Relaxed structures: Hf5Nb3C8

Biaxial strain was applied to Hf5Nb3C8 in the (100) plane. Positive strain is tensile. Indices refer to the conventional cell of the ordered crystal (P4/mmm). On the cubic axes of the simpler crystal in which Nb and Hf aren't told apart, (100) is of the type {110}. The atoms and the rest of the lattice relaxed, so that the only stress is the imposed one.

Hf5Nb3C8 (P4/mmm), -1.5% biaxial strain in the (100) plane, relaxed in PBEsol (VASP):
{"group": "Pmmm", "cell": {"a": 3.166, "b": 3.242, "c": 17.906}, "sites": [["C", "1f", 0.5, 0.5, 0], ["C", "1h", 0.5, 0.5, 0.5], ["C", "2q", 0, 0, 0.1271], ["C", "2q", 0, 0, 0.3783], ["C", "2t", 0.5, 0.5, 0.2549], ["Hf", "1a", 0, 0, 0], ["Hf", "2q", 0, 0, 0.2532], ["Hf", "2t", 0.5, 0.5, 0.1267], ["Nb", "1c", 0, 0, 0.5], ["Nb", "2t", 0.5, 0.5, 0.3778]]}

Hf5Nb3C8 (P4/mmm), -0.75% biaxial strain in the (100) plane, relaxed in PBEsol (VASP):
{"group": "Pmmm", "cell": {"a": 3.19, "b": 3.228, "c": 18.042}, "sites": [["C", "1f", 0.5, 0.5, 0], ["C", "1h", 0.5, 0.5, 0.5], ["C", "2q", 0, 0, 0.1272], ["C", "2q", 0, 0, 0.3784], ["C", "2t", 0.5, 0.5, 0.2551], ["Hf", "1a", 0, 0, 0], ["Hf", "2q", 0, 0, 0.2533], ["Hf", "2t", 0.5, 0.5, 0.1267], ["Nb", "1c", 0, 0, 0.5], ["Nb", "2t", 0.5, 0.5, 0.378]]}

Hf5Nb3C8 (P4/mmm), +0.75% biaxial strain in the (100) plane, relaxed in PBEsol (VASP):
{"group": "Pmmm", "cell": {"a": 3.201, "b": 3.238, "c": 18.315}, "sites": [["C", "1f", 0.5, 0.5, 0], ["C", "1h", 0.5, 0.5, 0.5], ["C", "2q", 0, 0, 0.1275], ["C", "2q", 0, 0, 0.3787], ["C", "2t", 0.5, 0.5, 0.2555], ["Hf", "1a", 0, 0, 0], ["Hf", "2q", 0, 0, 0.2537], ["Hf", "2t", 0.5, 0.5, 0.1268], ["Nb", "1c", 0, 0, 0.5], ["Nb", "2t", 0.5, 0.5, 0.3784]]}

Hf5Nb3C8 (P4/mmm), +1.5% biaxial strain in the (100) plane, relaxed in PBEsol (VASP):
{"group": "Pmmm", "cell": {"a": 3.189, "b": 3.262, "c": 18.451}, "sites": [["C", "1f", 0.5, 0.5, 0], ["C", "1h", 0.5, 0.5, 0.5], ["C", "2q", 0, 0, 0.1276], ["C", "2q", 0, 0, 0.3788], ["C", "2t", 0.5, 0.5, 0.2557], ["Hf", "1a", 0, 0, 0], ["Hf", "2q", 0, 0, 0.2539], ["Hf", "2t", 0.5, 0.5, 0.1269], ["Nb", "1c", 0, 0, 0.5], ["Nb", "2t", 0.5, 0.5, 0.3786]]}

Hf5Nb3C8 (P4/mmm), +1.5% biaxial strain in the (100) plane, other dimensions held, relaxed in PBEsol (VASP):
{"group": "Pmmm", "cell": {"a": 3.214, "b": 3.262, "c": 18.451}, "sites": [["C", "1f", 0.5, 0.5, 0], ["C", "1h", 0.5, 0.5, 0.5], ["C", "2q", 0, 0, 0.1276], ["C", "2q", 0, 0, 0.3789], ["C", "2t", 0.5, 0.5, 0.2557], ["Hf", "1a", 0, 0, 0], ["Hf", "2q", 0, 0, 0.2539], ["Hf", "2t", 0.5, 0.5, 0.1269], ["Nb", "1c", 0, 0, 0.5], ["Nb", "2t", 0.5, 0.5, 0.3786]]}
